Relaxed structures: NbFe6Ge6

Films of NbFe6Ge6 with (10-11) faces were cut to different thicknesses. Each has the bulk's composition, and bare surfaces. The in-plane lattice was held at the bulk's, and all atoms relaxed.

NbFe6Ge6 (P6/mmm), spin-polarized, relaxed in PBE:
{"group": "P6/mmm", "cell": {"a": 5.024, "c": 8.088}, "sites": [["Fe", "6i", 0, 0.5, 0.2491], ["Ge", "2c", "1/3", "2/3", 0], ["Ge", "2d", "1/3", "2/3", 0.5], ["Ge", "2e", 0, 0, 0.3374], ["Nb", "1a", 0, 0, 0]]}

The (10-11) surface of NbFe6Ge6 (P6/mmm), 3.8 Å film, spin-polarized, relaxed in PBE:
13
Lattice="5.0238 0 0 -2.5119 9.1841 0 0 0 15.5858" pbc="T T F"
Ge 2.512 3.666 5.585
Fe 0 3.231 6.073
Ge 0 0.992 6.825
Fe 1.283 4.653 7.445
Fe 3.741 4.653 7.445
Ge 0 6.703 7.421
Nb 2.512 2.061 7.793
Fe -1.229 8.653 8.141
Fe 1.229 8.653 8.141
Ge 2.512 6.603 8.165
Ge 0 3.13 8.76
Fe 0 0.891 9.513
Ge 2.512 0.456 10

The (10-11) surface of NbFe6Ge6 (P6/mmm), 7.7 Å film, spin-polarized, relaxed in PBE:
26
Lattice="5.0238 0 0 -2.5119 9.1841 0 0 0 19.4173" pbc="T T F"
Ge 0 1.447 6.521
Ge 2.512 4.277 6.477
Fe 0 3.902 6.769
Ge 0 6.371 6.881
Fe -1.182 8.648 7.008
Fe 1.182 8.648 7.008
Nb 2.512 1.992 7.891
Ge 2.512 6.923 8.139
Fe -1.245 4.843 8.677
Fe 1.245 4.843 8.677
Fe 0 0.241 8.867
Ge 0 2.721 9.043
Ge 0 8.852 9.256
Ge 0 6.515 10.162
Ge 2.512 3.463 10.375
Fe 2.512 5.942 10.551
Fe 1.267 1.34 10.74
Fe 3.756 1.34 10.74
Ge 2.512 8.445 11.278
Nb 0 4.191 11.526
Fe -1.182 6.719 12.409
Fe 1.182 6.719 12.409
Ge 0 8.996 12.536
Fe 2.512 2.281 12.648
Ge 0 1.906 12.941
Ge 2.512 4.736 12.896

The (10-11) surface of NbFe6Ge6 (P6/mmm), 11.5 Å film, spin-polarized, relaxed in PBE:
39
Lattice="5.0238 0 0 -2.5119 9.1841 0 0 0 23.2488" pbc="T T F"
Ge 0 1.479 6.496
Ge 2.512 4.324 6.498
Fe 0 3.931 6.791
Ge 0 6.382 6.894
Fe -1.188 8.651 6.965
Fe 1.188 8.651 6.965
Nb 2.512 2.02 7.877
Ge 2.512 6.945 8.153
Fe -1.247 4.883 8.713
Fe 1.247 4.883 8.713
Fe 0 0.29 8.797
Ge 0 2.752 9.034
Ge 0 8.841 9.191
Ge 2.512 3.449 10.342
Ge 0 6.505 10.281
Fe 2.512 5.896 10.622
Fe 1.254 1.35 10.704
Fe 3.77 1.35 10.704
Ge 2.512 8.357 10.962
Nb 0 4.122 11.624
Ge 0 9.071 12.287
Fe -1.254 6.894 12.544
Fe 1.254 6.894 12.544
Fe 2.512 2.348 12.627
Ge 2.512 4.795 12.907
Ge 0 1.739 12.968
Ge 2.512 8.587 14.058
Ge 0 5.492 14.215
Fe 1.247 3.361 14.535
Fe 3.776 3.361 14.535
Fe 0 7.954 14.452
Ge 2.512 1.299 15.096
Nb 2.512 6.224 15.371
Fe -1.324 8.777 16.284
Fe 1.324 8.777 16.284
Ge 0 1.862 16.355
Fe 0 4.313 16.458
Ge 2.512 3.92 16.751
Ge 0 6.766 16.752
